Computed properties of CsCdI2Br (C2)

This crystal was built from CsPbI2Br (P21/m) by replacing Pb by Cd, then rearranging the Br and I atoms into a pattern of space group C2.

Structure relaxed by PBEsol in the program GPAW. Also run on that structure: the hybrid HSE06 (VASP). Relaxed separately: the machine-learned potential MACE-MPA-0.

Computing times, on virtual CPUs of a shared server
Method | k-points | One run
PBEsol (GPAW) | 4×4×4 | 4 min on 4 CPUs
r2SCAN (Quantum ESPRESSO) | 4×4×4 | not given
HSE06 (VASP) | 2×2×2 | not given
MACE-MPA-0 | n/a | under 1 s on 1 CPU
One run is the wall time to compute the 10-atom cell from scratch, at fixed geometry with those k-points, plus any analysis of its bands, orbitals and charges, which differs between methods.

A machine-learned potential finds that this structure, once disturbed, distorts and gains at least 28 meV per atom. Spin-orbit coupling is left out of the properties listed below, though the crystal holds I. The formation energy's elemental references include the Br2 molecule and the I2 molecule.

The crystal is monoclinic (C2). Its primitive cell in extended XYZ format, in Å:
10
Lattice="5.6318 0 4.2522 -5.6403 0 4.263 -0.0043 -7.8238 4.2576" pbc="T T T"
Br 2.812 -7.774 6.384
Br -0.004 -5.874 4.258
I -2.824 -7.794 6.389
I -0.009 -5.764 8.515
I -0.004 -2.073 4.258
I -0.009 -2.029 8.515
Cs 2.812 -4.025 6.384
Cs -2.824 -3.875 6.389
Cd 0.077 -7.779 6.341
Cd -0.094 -7.779 10.689

Method | Band gap (eV) | Formation energy (eV/atom) | Volume per atom (Å³) | Harmonic-mean electron mass (m_e)
PBEsol | 1.34 | −1.191 | 37.55 | 0.403
HSE06 | 2.43 | n/a | n/a | n/a
MACE-MPA-0 | n/a | −1.164 | 41.03 | n/a

In PBEsol the gap is indirect; the valence edge is mainly I p; the conduction edge is mainly Cd s.

At 0 K, PBEsol finds no imaginary vibration at the zone centre, though MACE-MPA-0 finds a vibration that is very soft or unstable. In PBEsol another ordering, of space group Pmmm, lies 8 meV/atom lower.